Computed properties of Y2Sc6AlInN10 (Pm)

This crystal was built from YSc3InN5 (R3m; itself made from ScN by substitution) by replacing 50% of the In by Al in an ordered pattern.

VASP relaxed the cell in PBEsol, with PBE PAW potentials (N, Al, Sc_sv, Y_sv, In_d), a 520 eV cutoff, Gaussian smearing of 0.02 eV. That geometry also served for the hybrid HSE03 (VASP).

Computing times, on virtual CPUs of a shared server
Method | k-points | One run
PBEsol (VASP) | 7×4×2 | 3.6 min on 8 CPUs
HSE03 (VASP) | 4×2×1 | 22 min on 6 CPUs
One run is the wall time to compute the 20-atom cell from scratch, at fixed geometry with those k-points, plus any analysis of its bands, orbitals and charges, which differs between methods.

The HSE03 k-mesh misses a band edge, which was reached by a step of 0.24 eV along the PBEsol bands.

Property | PBEsol | HSE03
Band gap (eV) | 0.30 | 1.13
Formation energy (eV/atom) | −1.680 | n/a
Volume per atom (Å³) | 11.66 | n/a

In PBEsol the gap is nearly direct in this ordered cell; the valence edge is mainly N p; the conduction edge is mainly Sc d and Y d.

At 0 K, the machine-learned potential SevenNet-0 finds no imaginary vibration in a supercell of 40 atoms. Its PBEsol energy of mixing from YSc3InN5 and YSc3AlN5 in the R3m structure is +10 meV/atom.

The crystal is monoclinic (Pm). Its primitive cell in POSCAR format:
Y2Sc6AlInN10
1.0
-2.7888 0 -1.6101
-2.7879 0.0076 4.8287
0.9205 12.9856 -1.5943
N Sc Y Al In
10 6 2 1 1
Direct
0 0.722 0.1042
0.5 0.1868 0.1003
0 0.104 0.2993
0.5 0.5973 0.2969
0.5 0.9984 0.4953
0 0.4987 0.4957
0 0.8938 0.6919
0.5 0.3992 0.6939
0 0.2839 0.9114
0.5 0.8191 0.9157
0.5 0.9023 0.1981
0 0.3978 0.1987
0 0.7992 0.396
0.5 0.299 0.396
0 0.1977 0.593
0.5 0.6968 0.5933
0.5 0.0983 0.802
0 0.6014 0.8052
0 0.0024 0.0062
0.5 0.5019 0.007